Relaxed structures: GeSi3

Shear strain was applied to GeSi3 between [110] and [001]. The strain is the decrease of the right angle between them, in hundredths of a radian. Indices refer to the conventional cell of the ordered crystal (P-4m2). On the cubic axes of the simpler crystal in which Si and Ge aren't told apart, [001] is of the type <100> and [110] is of the type <100>. Only the atoms relaxed in the strained cells.

GeSi3 (P-4m2), relaxed in PBEsol (GPAW):
{"group": "P-4m2", "cell": {"a": 3.888, "c": 5.494}, "sites": [["Ge", "1b", 0.5, 0.5, 0], ["Si", "1d", 0, 0, 0.5], ["Si", "2g", 0, 0.5, 0.7443]]}

GeSi3 (P-4m2), relaxed in LAK (VASP):
{"group": "P-4m2", "cell": {"a": 3.915, "c": 5.538}, "sites": [["Ge", "1b", 0.5, 0.5, 0], ["Si", "1d", 0, 0, 0.5], ["Si", "2g", 0, 0.5, 0.7431]]}

GeSi3 (P-4m2), relaxed in LDA (SIESTA):
{"group": "P-4m2", "cell": {"a": 3.87, "c": 5.465}, "sites": [["Ge", "1b", 0.5, 0.5, 0], ["Si", "1d", 0, 0, 0.5], ["Si", "2g", 0, 0.5, 0.7446]]}

GeSi3 (P-4m2), +1.5% shear strain between [110] and [001], relaxed in PBEsol (GPAW):
{"group": "C2", "cell": {"a": 5.499, "b": 5.499, "c": 5.494, "beta": 90.86}, "sites": [["Ge", "2a", 0, 0.4987, 0], ["Si", "2b", 0, 0.9993, 0.5], ["Si", "4c", 0.2498, 0.751, 0.2557]]}

GeSi3 (P-4m2), +1.5% shear strain between [110] and [001], relaxed in LAK (VASP):
{"group": "C2", "cell": {"a": 5.537, "b": 5.537, "c": 5.538, "beta": 90.86}, "sites": [["Ge", "2a", 0, 0.4989, 0], ["Si", "2b", 0, 0.9994, 0.5], ["Si", "4c", 0.2498, 0.7508, 0.2569]]}

GeSi3 (P-4m2), +1.5% shear strain between [110] and [001], relaxed in LDA (SIESTA):
{"group": "C2", "cell": {"a": 5.473, "b": 5.472, "c": 5.466, "beta": 90.86}, "sites": [["Ge", "2a", 0, 0.4987, 0], ["Si", "2b", 0, 0.9993, 0.5], ["Si", "4c", 0.2498, 0.751, 0.2554]]}

GeSi3 (P-4m2), +3% shear strain between [110] and [001], relaxed in PBEsol (GPAW):
{"group": "C2", "cell": {"a": 5.5, "b": 5.499, "c": 5.494, "beta": 91.72}, "sites": [["Ge", "2a", 0, 0.4974, 0], ["Si", "2b", 0, 0.9986, 0.5], ["Si", "4c", 0.2496, 0.752, 0.2557]]}

GeSi3 (P-4m2), +3% shear strain between [110] and [001], relaxed in LAK (VASP):
{"group": "C2", "cell": {"a": 5.538, "b": 5.537, "c": 5.538, "beta": 91.72}, "sites": [["Ge", "2a", 0, 0.4978, 0], ["Si", "2b", 0, 0.9989, 0.5], ["Si", "4c", 0.2497, 0.7517, 0.2569]]}

GeSi3 (P-4m2), +3% shear strain between [110] and [001], relaxed in LDA (SIESTA):
{"group": "C2", "cell": {"a": 5.473, "b": 5.472, "c": 5.466, "beta": 91.72}, "sites": [["Ge", "2a", 0, 0.4974, 0], ["Si", "2b", 0, 0.9985, 0.5], ["Si", "4c", 0.2497, 0.752, 0.2554]]}

GeSi3 (P-4m2), +4.5% shear strain between [110] and [001], relaxed in PBEsol (GPAW):
{"group": "C2", "cell": {"a": 5.5, "b": 5.499, "c": 5.495, "beta": 92.58}, "sites": [["Ge", "2a", 0, 0.4961, 0], ["Si", "2b", 0, 0.9977, 0.5], ["Si", "4c", 0.2495, 0.7531, 0.2558]]}

GeSi3 (P-4m2), +4.5% shear strain between [110] and [001], relaxed in LAK (VASP):
{"group": "C2", "cell": {"a": 5.538, "b": 5.537, "c": 5.539, "beta": 92.58}, "sites": [["Ge", "2a", 0, 0.4966, 0], ["Si", "2b", 0, 0.9983, 0.5], ["Si", "4c", 0.2495, 0.7525, 0.2569]]}

GeSi3 (P-4m2), +4.5% shear strain between [110] and [001], relaxed in LDA (SIESTA):
{"group": "C2", "cell": {"a": 5.474, "b": 5.472, "c": 5.467, "beta": 92.58}, "sites": [["Ge", "2a", 0, 0.4961, 0], ["Si", "2b", 0, 0.9976, 0.5], ["Si", "4c", 0.2496, 0.7532, 0.2555]]}
